Zr2N2Te (P63/mmc)

The starting structure is a calculated one, made by putting other elements into a structure from the Materials Project or the Crystallography Open Database and relaxing it with the learned potential PET-OMat.

Our DFT code relaxed the cell in r2SCAN, with our DFT code's soft PAW datasets, plane waves to 500 eV, Gaussian smearing of 0.1 eV. A copy was also relaxed with PBEsol (our DFT code) and the machine-learned potential PET-OMAD-S.

Computing times, on virtual CPUs of a shared AMD EPYC server
Method | k-points | One run
r2SCAN (our DFT code) | 10×10×2 | 34 s on 1 CPU
r2SCAN (VASP) | 10×10×2 | not given
PBEsol (our DFT code) | 10×10×2 | 23 s on 1 CPU
r2SCAN+SOC (our DFT code) | 10×10×2 | 84 s on 1 CPU
HSE06 (our DFT code) | 10×10×2 | 62 s on 4 CPUs
HISS (our DFT code) | 10×10×2 | 64 s on 4 CPUs
PET-OMAD-S | n/a | under 1 s on 1 CPU
One run is the wall time to compute the 10-atom cell from scratch, at fixed geometry with those k-points, plus any analysis of its bands, orbitals and charges, which differs between methods.

The density of states is a broadened average over interpolated bands, and can be 20% or more from the value at the Fermi level itself.

The crystal is hexagonal (P63/mmc). Its primitive cell in extended XYZ format, in Å:
10
Lattice="3.7045 0 0 -1.8523 3.2082 0 0 0 14.0907" pbc="T T T"
N 0 2.139 7.927
N 1.852 1.069 6.164
N 1.852 1.069 0.881
N 0 2.139 13.209
Zr 0 2.139 1.277
Zr 1.852 1.069 12.813
Zr 1.852 1.069 8.323
Zr 0 2.139 5.768
Te 0 0 3.523
Te 0 0 10.568

Property | r2SCAN | PBEsol | PET-OMAD-S
Formation energy (eV/atom) | −1.658 | −1.539 | −1.577
Volume per atom (Å³) | 16.75 | 16.31 | 16.33
Bulk modulus (GPa) | n/a | 142 | 137
Density of states at E_F (states/eV per atom) | 0.09 | 0.12 | n/a
Shear modulus (GPa) | n/a | 65 | 67
Debye temperature from elasticity (K) | n/a | 404 | 410
Highest phonon at Γ (cm⁻¹) | n/a | 573 | 569

It has no band gap in r2SCAN, and the states at the Fermi level are mainly Zr d and Te p. It has none in HSE06 or HISS either.

At 0 K, PBEsol finds no imaginary vibration at the zone centre.